Relaxed structures: LuS

Biaxial strain was applied to LuS in the (001) plane. Positive strain is tensile. The atoms and the rest of the lattice relaxed, so that the only stress is the imposed one.

LuS (Fm-3m), relaxed in WC (SIESTA):
{"group": "Fm-3m", "cell": {"a": 5.32}, "sites": [["Lu", "4a", 0, 0, 0], ["S", "4b", 0, 0, 0.5]]}

LuS (Fm-3m), -0.75% biaxial strain in the (001) plane, relaxed in PBEsol (our DFT code):
{"group": "I4/mmm", "cell": {"a": 3.725, "c": 5.314}, "sites": [["Lu", "2a", 0, 0, 0], ["S", "2b", 0, 0, 0.5]]}

LuS (Fm-3m), -0.75% biaxial strain in the (001) plane, relaxed in PBE (GPAW):
{"group": "I4/mmm", "cell": {"a": 3.78, "c": 5.396}, "sites": [["Lu", "2a", 0, 0, 0], ["S", "2b", 0, 0, 0.5]]}

LuS (Fm-3m), -0.75% biaxial strain in the (001) plane, relaxed in r2SCAN (our DFT code):
{"group": "I4/mmm", "cell": {"a": 3.763, "c": 5.37}, "sites": [["Lu", "2a", 0, 0, 0], ["S", "2b", 0, 0, 0.5]]}

LuS (Fm-3m), -0.75% biaxial strain in the (001) plane, relaxed in WC (SIESTA):
{"group": "I4/mmm", "cell": {"a": 3.734, "c": 5.326}, "sites": [["Lu", "2a", 0, 0, 0], ["S", "2b", 0, 0, 0.5]]}

LuS (Fm-3m), +0.75% biaxial strain in the (001) plane, relaxed in PBEsol (our DFT code):
{"group": "I4/mmm", "cell": {"a": 3.781, "c": 5.3}, "sites": [["Lu", "2a", 0, 0, 0], ["S", "2b", 0, 0, 0.5]]}

LuS (Fm-3m), +0.75% biaxial strain in the (001) plane, relaxed in PBE (GPAW):
{"group": "I4/mmm", "cell": {"a": 3.837, "c": 5.378}, "sites": [["Lu", "2a", 0, 0, 0], ["S", "2b", 0, 0, 0.5]]}

LuS (Fm-3m), +0.75% biaxial strain in the (001) plane, relaxed in r2SCAN (our DFT code):
{"group": "I4/mmm", "cell": {"a": 3.819, "c": 5.353}, "sites": [["Lu", "2a", 0, 0, 0], ["S", "2b", 0, 0, 0.5]]}

LuS (Fm-3m), +0.75% biaxial strain in the (001) plane, relaxed in WC (SIESTA):
{"group": "I4/mmm", "cell": {"a": 3.79, "c": 5.313}, "sites": [["Lu", "2a", 0, 0, 0], ["S", "2b", 0, 0, 0.5]]}

LuS (Fm-3m), +1.5% biaxial strain in the (001) plane, relaxed in PBEsol (our DFT code):
{"group": "I4/mmm", "cell": {"a": 3.809, "c": 5.291}, "sites": [["Lu", "2a", 0, 0, 0], ["S", "2b", 0, 0, 0.5]]}

LuS (Fm-3m), +1.5% biaxial strain in the (001) plane, relaxed in PBE (GPAW):
{"group": "I4/mmm", "cell": {"a": 3.866, "c": 5.368}, "sites": [["Lu", "2a", 0, 0, 0], ["S", "2b", 0, 0, 0.5]]}

LuS (Fm-3m), +1.5% biaxial strain in the (001) plane, relaxed in r2SCAN (our DFT code):
{"group": "I4/mmm", "cell": {"a": 3.848, "c": 5.343}, "sites": [["Lu", "2a", 0, 0, 0], ["S", "2b", 0, 0, 0.5]]}

LuS (Fm-3m), +1.5% biaxial strain in the (001) plane, relaxed in WC (SIESTA):
{"group": "I4/mmm", "cell": {"a": 3.818, "c": 5.304}, "sites": [["Lu", "2a", 0, 0, 0], ["S", "2b", 0, 0, 0.5]]}

LuS (Fm-3m), +1.5% biaxial strain in the (001) plane, other dimensions held, relaxed in PBEsol (our DFT code):
{"group": "I4/mmm", "cell": {"a": 3.809, "c": 5.307}, "sites": [["Lu", "2a", 0, 0, 0], ["S", "2b", 0, 0, 0.5]]}

LuS (Fm-3m), +1.5% biaxial strain in the (001) plane, other dimensions held, relaxed in PBE (GPAW):
{"group": "I4/mmm", "cell": {"a": 3.866, "c": 5.387}, "sites": [["Lu", "2a", 0, 0, 0], ["S", "2b", 0, 0, 0.5]]}

LuS (Fm-3m), +1.5% biaxial strain in the (001) plane, other dimensions held, relaxed in r2SCAN (our DFT code):
{"group": "I4/mmm", "cell": {"a": 3.848, "c": 5.361}, "sites": [["Lu", "2a", 0, 0, 0], ["S", "2b", 0, 0, 0.5]]}

LuS (Fm-3m), +1.5% biaxial strain in the (001) plane, other dimensions held, relaxed in WC (SIESTA):
{"group": "I4/mmm", "cell": {"a": 3.818, "c": 5.32}, "sites": [["Lu", "2a", 0, 0, 0], ["S", "2b", 0, 0, 0.5]]}
